Relaxed structures: SO3

In SO3, one S atom in 8 was replaced by Si or Te. All runs used one cell of 32 atoms, in which the atoms and the lattice relaxed.

SO3 (P21/c), relaxed in LDA (SIESTA):
{"group": "P2_1/c", "cell": {"a": 5.822, "b": 3.9, "c": 8.342, "beta": 110.22}, "sites": [["O", "4e", 0.0013, 0.7208, 0.1528], ["O", "4e", 0.3041, 0.7221, 0.9495], ["O", "4e", 0.3103, 0.1614, 0.2036], ["S", "4e", 0.1914, 0.5297, 0.7975]]}

Si substituting for S in SO3 (P21/c), 1 in 8, spin-polarized, relaxed in r2SCAN+D3(BJ) (our DFT code):
32
Lattice="-6.0929 4.1776 0.0323 -6.0105 -4.0592 -0.0199 2.9602 0.0219 8.3537" pbc="T T T"
O -7.968 1.348 0.472
O -2.09 1.363 0.528
O -6.609 -1.035 1.38
O -6.604 3.098 1.375
O -4.906 -3.407 1.673
S -7.829 -2.048 1.735
O -4.924 0.642 1.709
S -7.811 2.038 1.688
O -2.719 -1.48 2.39
S 0.135 -0.054 2.43
O -8.772 -1.38 2.538
S -5.918 -0.014 2.458
O -1.117 0.947 2.763
O -7.125 1.031 2.777
O -5.735 -0.7 3.673
O -5.758 3.439 3.675
O -3.445 -3.244 4.674
O -3.461 0.805 4.698
O -2.024 -0.916 5.552
O -8.057 -0.702 5.653
S -3.258 0.116 5.913
S -9.292 0.223 5.899
O -0.161 1.438 5.917
O -6.434 1.596 5.936
S -1.335 -1.903 6.637
O -4.261 -0.597 6.605
Si -1.386 2.209 6.662
O -4.257 3.59 6.67
O -2.532 1.044 6.944
O -2.553 -2.912 6.976
O -1.125 -1.203 7.843
O -6.962 -1.088 8.01

Si substituting for S in SO3 (P21/c), 1 in 8, spin-polarized, relaxed in rVV10 (our DFT code):
32
Lattice="-6.1122 4.1523 -0.0812 -6.142 -4.1975 -0.0966 3.1287 0.0264 8.4098" pbc="T T T"
O -8.002 1.292 0.336
O -1.925 1.249 0.537
O -6.609 -1.183 1.282
O -6.541 3.011 1.256
O -4.875 -3.632 1.608
O -4.911 0.538 1.626
S -7.826 1.977 1.576
S -7.845 -2.242 1.66
O -8.827 -1.567 2.445
O -2.713 -1.472 2.392
S -5.919 -0.131 2.384
S 0.276 -0.129 2.465
O -7.173 0.93 2.703
O -0.966 0.921 2.854
O -5.735 -0.809 3.628
O -5.628 3.305 3.599
O -3.531 -3.274 4.562
O -3.467 0.764 4.638
O -8.228 -0.873 5.426
O -1.991 -0.981 5.495
S -9.439 0.132 5.682
O -6.456 1.415 5.778
O -6.104 -2.521 5.927
S -3.248 0.088 5.879
O -4.331 3.661 6.516
S -1.335 -2.023 6.603
O -4.251 -0.613 6.62
Si -1.377 2.258 6.597
O -2.628 -3.017 6.929
O -2.477 1.036 6.907
O -1.11 -1.345 7.841
O -6.956 -1.265 7.863

Si substituting for S in SO3 (P21/c), 1 in 8, spin-polarized, relaxed in HSE06+D3(BJ) (our DFT code):
32
Lattice="-6.1644 4.2016 0.0005 -6.0726 -4.07 -0.0316 3.0227 -0.0022 8.5053" pbc="T T T"
O -8.036 1.384 0.476
O -2.065 1.373 0.558
O -6.684 -1.037 1.424
O -6.694 3.114 1.408
O -4.981 -3.447 1.688
O -5.009 0.634 1.712
S -7.881 2.05 1.697
S -7.882 -2.064 1.754
O -2.723 -1.513 2.431
S 0.121 -0.058 2.464
S -6.002 -0.004 2.466
O -8.834 -1.418 2.552
O -7.197 1.041 2.757
O -1.106 0.952 2.777
O -5.816 -0.658 3.69
O -5.84 3.481 3.68
O -3.435 -3.292 4.776
O -3.447 0.763 4.798
O -2.032 -0.943 5.674
O -8.132 -0.71 5.744
S -3.243 0.095 6.016
S -9.356 0.219 5.973
O -0.153 1.465 5.995
O -6.515 1.608 6.004
S -1.345 -1.93 6.736
O -4.246 -0.594 6.718
Si -1.393 2.211 6.746
O -4.26 3.614 6.755
O -2.512 1.029 7.022
O -2.549 -2.939 7.056
O -1.134 -1.248 7.943
O -7.049 -1.108 8.098

Si substituting for S in SO3 (P21/c), 1 in 8, spin-polarized, relaxed in LDA (SIESTA):
32
Lattice="-5.8817 3.9033 -0.0967 -5.8996 -3.9338 -0.0889 3.0176 0 7.7985" pbc="T T T"
O -7.777 1.106 0.236
O -1.899 1.055 0.422
O -6.333 -1.111 1.103
O -6.279 2.818 1.06
S -7.574 1.857 1.427
O -4.634 -3.317 1.472
S -7.577 -2.108 1.508
O -4.673 0.608 1.505
O -2.656 -1.28 2.235
S -5.658 -0.117 2.231
O -8.542 -1.376 2.253
S 0.302 -0.128 2.302
O -6.923 0.877 2.58
O -0.947 0.858 2.724
O -5.462 -0.849 3.437
O -5.353 3.006 3.382
O -3.457 -2.958 4.187
O -3.371 0.777 4.203
O -7.882 -0.817 4.883
O -1.853 -0.909 5.034
S -9.088 0.129 5.231
S -3.164 0.065 5.421
O -6.111 1.248 5.357
O 0.044 1.387 5.527
O -4.183 3.332 6.048
O -4.139 -0.725 6.096
Si -1.295 2.096 6.101
S -1.205 -1.893 6.161
O -2.494 -2.847 6.515
O -2.488 0.997 6.497
O -6.569 -1.106 7.305
O -0.98 -1.16 7.362
